Monoclinic La4MoSeS2Te8 from first principles

La4MoSeS2Te8 was derived from La2SeSTe4 (Amm2) by replacing 50% of the Se by Mo in an ordered pattern.

rev-vdW-DF2: plane-wave DFT (VASP), gave the structure
HSE06+D3(BJ): hybrid DFT (VASP), at the rev-vdW-DF2 geometry

Computing times, on virtual CPUs of a shared Intel Xeon server
Method | k-points | One run
rev-vdW-DF2 (VASP) | 5×5×3 | not given
mBEEF (VASP) | 5×5×3 | not given
r2SCAN+D3(BJ) (GPAW) | 5×5×3 | 78 min on 8 CPUs
HSE06+D3(BJ) (VASP) | 6×6×4 | not given
PBEsol+DMFT (w2dynamics) | 6×6×4 | not given
One run is the wall time to compute the 16-atom cell from scratch, at fixed geometry with those k-points, plus any analysis of its bands, orbitals and charges, which differs between methods. HSE06+D3(BJ) (VASP) takes its exact exchange from every second k-point along each axis. DMFT's k-points and times are for primitive cells, which can have fewer atoms, and one run covers its bands and all the iterations of its loop.

An atom moved by 1.5 Å as the cell relaxed, so its bonds may not be those that it was built with. The formation energy's elemental references include the S8 molecule. HSE06+D3(BJ) tends to make a metal's bands too wide and its moments too large, so a GGA is often nearer to measurement. The density of states is a broadened average over interpolated bands, and can be 20% or more from the value at the Fermi level itself. The spins were started parallel, and another order may lie lower.

The crystal is monoclinic (Cm). Its primitive cell in POSCAR format:
La4MoSeS2Te8
1.0
4.3673 4.3786 0.0001
-4.3673 4.3786 0.0001
0 -2.1892 12.2848
S Mo Se Te La
2 1 1 8 4
Direct
0.5087 0.0092 0.0361
0.0092 0.5087 0.0361
0.0894 0.0894 0.3568
0.5565 0.5565 0.2259
0.8681 0.8681 0.4847
0.3744 0.3744 0.4849
0.1933 0.1933 0.7744
0.6941 0.6941 0.7752
0.6942 0.1933 0.7753
0.1933 0.6942 0.7753
0.8685 0.3739 0.4847
0.3739 0.8685 0.4847
0.9975 0.9975 0.9883
0.4964 0.4964 0.9873
0.5667 0.0667 0.2665
0.0667 0.5667 0.2665

Property | rev-vdW-DF2 | HSE06+D3(BJ)
Formation energy (eV/atom) | −0.947 | n/a
Spin moment per atom (μB) | 0.07 | 0.08
Volume per atom (Å³) | 29.37 | n/a
Density of states within 0.4 eV of E_F (states/eV per atom) | 0.47 | 0.26

It has no band gap in rev-vdW-DF2, and the states at the Fermi level are mainly Mo d and Te p. It has none in HSE06+D3(BJ) either. With 7×7×4 k-points in place of 5×5×3, rev-vdW-DF2 gives a density of states within 0.4 eV of E_F of 0.52 states/eV per atom. Dynamical mean-field theory (PBEsol+DMFT in w2dynamics; U = 3.2 eV and J = 0.53 eV on Mo d; a static U of 3 eV on S p and 3 eV on Se p and 2 eV on Te p; no 4f states) describes the paramagnet at 600 K. Such results depend on U and J, and some true Mott insulators stay metals. The paramagnet is a bad metal, in which d electrons of Mo scatter too strongly to form quasiparticles, so it has no mass enhancement. It has unscreened d moments of up to 1.1 μB.